Relaxed structures: TaVO5

Shear strain was applied to TaVO5 between [100] and [010]. The strain is the decrease of the right angle between them, in hundredths of a radian. Indices refer to the conventional cell of the ordered crystal (P21/m). Only the atoms relaxed in the strained cells.

TaVO5 (P21/m), +2.25% shear strain between [100] and [010], relaxed in PBEsol (VASP):
{"group": "P-1", "cell": {"a": 3.718, "b": 3.898, "c": 12.394, "alpha": 89.94, "beta": 90.0, "gamma": 88.71}, "sites": [["O", "2i", 0.2485, 0.5049, 0.0921], ["O", "2i", 0.2488, 0.0069, 0.2329], ["O", "2i", 0.2495, 0.5081, 0.3876], ["O", "2i", 0.25, 0.9908, 0.9349], ["O", "2i", 0.2501, 0.9999, 0.5655], ["Ta", "2i", 0.2493, 0.0242, 0.3862], ["V", "2i", 0.2615, 0.0938, 0.0923]]}

TaVO5 (P21/m), +4.5% shear strain between [100] and [010], relaxed in PBEsol (VASP):
{"group": "P-1", "cell": {"a": 3.719, "b": 3.898, "c": 12.394, "alpha": 89.94, "beta": 90.0, "gamma": 87.42}, "sites": [["O", "2i", 0.2447, 0.5053, 0.0922], ["O", "2i", 0.2485, 0.5084, 0.3874], ["O", "2i", 0.2491, 0.007, 0.2329], ["O", "2i", 0.2501, 0.9912, 0.9349], ["O", "2i", 0.2502, 0.9998, 0.5654], ["Ta", "2i", 0.249, 0.0249, 0.3863], ["V", "2i", 0.2643, 0.0939, 0.0924]]}

TaVO5 (P21/m), +6.75% shear strain between [100] and [010], relaxed in PBEsol (VASP):
{"group": "P-1", "cell": {"a": 3.72, "b": 3.9, "c": 12.394, "alpha": 89.94, "beta": 90.0, "gamma": 86.13}, "sites": [["O", "2i", 0.2407, 0.5058, 0.0924], ["O", "2i", 0.2472, 0.5087, 0.3871], ["O", "2i", 0.2498, 0.0069, 0.233], ["O", "2i", 0.2503, 0.9994, 0.5652], ["O", "2i", 0.2503, 0.9915, 0.9349], ["Ta", "2i", 0.2487, 0.0259, 0.3863], ["V", "2i", 0.2663, 0.094, 0.0925]]}
